Computed properties of TaRuFeIn (F-43m)

TaRuFeIn was modelled from TaRuFeAl (F-43m) by replacing Al by In.

How was it computed?
The geometry is from r2SCAN (our DFT code, 500 eV cutoff) under symmetry constraints. Single-point runs followed with RPA@r2SCAN (VASP). Values from the hybrid HSE06 (our DFT code) and PBEsol (our DFT code) follow a separate relaxation.

Computing times, on virtual CPUs of a shared AMD EPYC server
Method | k-points | One run
r2SCAN (our DFT code) | 12×12×12 | 39 s on 1 CPU
PBEsol (our DFT code) | 12×12×12 | 23 s on 1 CPU
r2SCAN+rVV10 (VASP) | 12×12×12 | not given
HISS (our DFT code) | 11×11×11 | 43 s on 8 CPUs
HSE06 (our DFT code) | 11×11×11 | 37 s on 8 CPUs
RPA@r2SCAN (VASP) | n/a | not given
PBEsol+DMFT (w2dynamics) | 16×16×16 | not given
One run is the wall time to compute the 4-atom cell from scratch, at fixed geometry with those k-points, plus any analysis of its bands, orbitals and charges, which differs between methods. The RPA's time for a cell covers about twenty starts of its program, on the primitive cell and several k-meshes, which count as one run. DMFT's k-points and times are for primitive cells, which can have fewer atoms, and one run covers its bands and all the iterations of its loop.

The properties listed below are for a state with no moment on Fe. The RPA's numerical error is about 5 meV per atom in a crystal with a clear gap and 15 in one without, or at times three times that, so it doesn't resolve smaller differences. Its formation energies count from magnetic elements whose own energies can be 0.1 to 0.2 eV per atom off. The density of states is a broadened average over interpolated bands, and can be 20% or more from the value at the Fermi level itself.

Where are the atoms?
The crystal is cubic (F-43m). Its primitive cell in extended XYZ format, in Å:
4
Lattice="0 3.1096 3.1096 3.1096 0 3.1096 3.1096 3.1096 0" pbc="T T T"
In 3.11 3.11 3.11
Fe 4.664 4.664 4.664
Ru 1.555 1.555 1.555
Ta 0 0 0

What does the calculation predict?
Property | r2SCAN | HSE06 | PBEsol | RPA@r2SCAN
Band gap (eV) | 0.09 | 1.16 | 0.00 | n/a
Formation energy (eV/atom) | −0.108 | −0.068 | −0.170 | −0.194
Volume per atom (Å³) | 15.03 | 14.97 | 14.82 | n/a
Bulk modulus (GPa) | 228 | 230 | 232 | n/a
Density of states at E_F (states/eV per atom) | n/a | n/a | 0.23 | n/a
Shear modulus (GPa) | 119 | 135 | 109 | n/a
Debye temperature from elasticity (K) | 415 | 440 | 397 | n/a

The r2SCAN gap is so narrow that the bands may be crossed or inverted. The hybrid HISS in our DFT code disagrees on the band gap, giving 1.53 eV. Dynamical mean-field theory (PBEsol+DMFT in w2dynamics; U = 6.6 eV and J = 0.82 eV on Fe d; U = 4.7 eV and J = 0.62 eV on Ru d) describes the paramagnet at 600 K. Such results depend on U and J. The paramagnet is a Fermi liquid. It has a mass enhancement of 1.5 and no large unscreened d moment.

What is known of its stability?
At 0 K, PBEsol finds no imaginary vibration at the zone centre.